Relaxed structures: SrCaGe

Films of SrCaGe with (001) faces were cut to different thicknesses. Each has the bulk's composition, and bare surfaces. The in-plane lattice was held at the bulk's, and all atoms relaxed.

The (001) surface of SrCaGe (Pnma), 4.6 Å film, relaxed in PBE (GPAW):
6
Lattice="8.1616 0 0 0 4.9766 0 0 0 16.281" pbc="T T F"
Sr 4.795 3.732 6.773
Ca 0.699 1.244 6.992
Ge 1.997 3.732 8.102
Ge 6.165 1.244 8.179
Ca 7.462 3.732 9.289
Sr 3.367 1.244 9.508

The (001) surface of SrCaGe (Pnma), 9.2 Å film, relaxed in PBE (GPAW):
12
Lattice="8.1616 0 0 0 4.9766 0 0 0 20.8804" pbc="T T F"
Sr 4.354 3.732 6.572
Ca 0.967 1.244 7.352
Ge 6.139 1.244 7.413
Ge 1.951 3.732 8.9
Ca 6.993 3.732 8.882
Sr 4.081 1.244 9.754
Sr 0 1.244 11.126
Ca 2.912 3.732 11.998
Ge 6.032 3.732 11.981
Ge 2.058 1.244 13.468
Ca 5.048 1.244 13.528
Sr 0.273 3.732 14.308

The (001) surface of SrCaGe (Pnma), 13.8 Å film, relaxed in PBE (GPAW):
18
Lattice="8.1616 0 0 0 4.9766 0 0 0 25.4798" pbc="T T F"
Sr 4.365 3.732 6.565
Ca 1.002 1.244 7.373
Ge 6.163 1.244 7.361
Ca 7.009 3.732 8.852
Ge 1.958 3.732 8.962
Sr 4.179 1.244 9.779
Sr 0.122 1.244 11.104
Ge 5.997 3.732 11.828
Ca 2.884 3.732 12.037
Ca 5.278 1.244 13.442
Ge 2.165 1.244 13.652
Sr 8.039 3.732 14.376
Sr 3.983 3.732 15.7
Ge 6.203 1.244 16.518
Ca 1.153 1.244 16.627
Ge 1.998 3.732 18.119
Ca 7.159 3.732 18.107
Sr 3.796 1.244 18.915

The (001) surface of SrCaGe (Pnma), 18.4 Å film, relaxed in PBE (GPAW):
24
Lattice="8.1616 0 0 0 4.9766 0 0 0 30.0791" pbc="T T F"
Sr 4.356 3.732 6.556
Ge 6.154 1.244 7.349
Ca 0.994 1.244 7.376
Ca 6.999 3.732 8.844
Ge 1.947 3.732 8.969
Sr 4.176 1.244 9.773
Sr 0.108 1.244 11.11
Ge 5.976 3.732 11.807
Ca 2.863 3.732 12.042
Ca 5.265 1.244 13.427
Ge 2.159 1.244 13.685
Sr 7.973 3.732 14.393
Sr 3.892 3.732 15.686
Ge 6.24 1.244 16.394
Ca 1.184 1.244 16.653
Ca 6.944 3.732 18.037
Ge 1.896 3.732 18.272
Sr 4.189 1.244 18.969
Sr 0.095 1.244 20.306
Ge 6.028 3.732 21.11
Ca 2.918 3.732 21.235
Ge 2.073 1.244 22.73
Ca 5.075 1.244 22.703
Sr 0.275 3.732 23.523
